Trigonal Re4SeTe7 from first principles

Re4SeTe7 was built from W4SeTe7 (P3m1; itself made from WTe2 by substitution) by replacing W by Re.

Method
Structure relaxed by rev-vdW-DF2 in the program VASP. Also run on that structure: r2SCAN (VASP) and PBEsol (GPAW).

Computing times, on virtual CPUs of a shared server
Method | k-points | One run
rev-vdW-DF2 (VASP) | 11×11×1 | not given
PBEsol (GPAW) | 11×11×1 | 19 min on 8 CPUs
r2SCAN (VASP) | 11×11×1 | not given
One run is the wall time to compute the 12-atom cell from scratch, at fixed geometry with those k-points, plus any analysis of its bands, orbitals and charges, which differs between methods.

A machine-learned potential finds that this structure, once disturbed, distorts and gains at least 102 meV per atom. The density of states is a broadened average over interpolated bands, and can be 20% or more from the value at the Fermi level itself. The spins were started parallel, and another order may lie lower.

Properties
Property | rev-vdW-DF2 | r2SCAN | PBEsol
Formation energy (eV/atom) | 0.189 | n/a | n/a
Spin moment per atom (μB) | 0.08 | 0.28 | 0.01
Volume per atom (Å³) | 25.22 | n/a | n/a
Density of states within 0.4 eV of E_F (states/eV per atom) | 0.80 | 0.50 | 0.82

It has no band gap in rev-vdW-DF2, and the states at the Fermi level are mainly Re d.

Stability
In rev-vdW-DF2 it is unstable against its elements.

Structure
data_Re4SeTe7
_symmetry_space_group_name_H-M 'P3m1'
_symmetry_Int_Tables_number 156
_cell_length_a 3.631
_cell_length_b 3.631
_cell_length_c 26.501
_cell_angle_alpha 90
_cell_angle_beta 90
_cell_angle_gamma 120
loop_
_atom_site_label
_atom_site_fract_x
_atom_site_fract_y
_atom_site_fract_z
Se1 0.6667 0.3333 0.5633
Te1 0.3333 0.6667 0.9371
Te2 0.3333 0.6667 0.8089
Te3 0.6667 0.3333 0.683
Te4 0.6667 0.3333 0.062
Te5 0.3333 0.6667 0.4434
Te6 0.3333 0.6667 0.3152
Te7 0.6667 0.3333 0.1903
Re1 0.6667 0.3333 0.8729
Re2 0.3333 0.6667 0.6185
Re3 0.6667 0.3333 0.3793
Re4 0.3333 0.6667 0.1261